Relaxed structures: SrCaGe

Films of SrCaGe were cut with (001) or (100) faces. Each has the bulk's composition, and bare surfaces. The in-plane lattice was held at the bulk's, and all atoms relaxed.

The (100) surface of SrCaGe (Pnma), 8.2 Å film, relaxed in PBE (GPAW):
12
Lattice="4.9766 0 0 0 9.1984 0 0 0 20.7981" pbc="T T F"
Sr 1.244 1.745 6.791
Ca 1.244 5.507 7.347
Ge 3.732 3.573 8.015
Ge 1.244 8.197 8.596
Ca 3.732 0.556 9.169
Sr 3.732 6.229 10.126
Sr 1.244 2.97 10.672
Ca 1.244 8.643 11.629
Ge 3.732 1.001 12.202
Ge 1.244 5.625 12.783
Ca 3.732 3.691 13.451
Sr 3.732 7.454 14.007
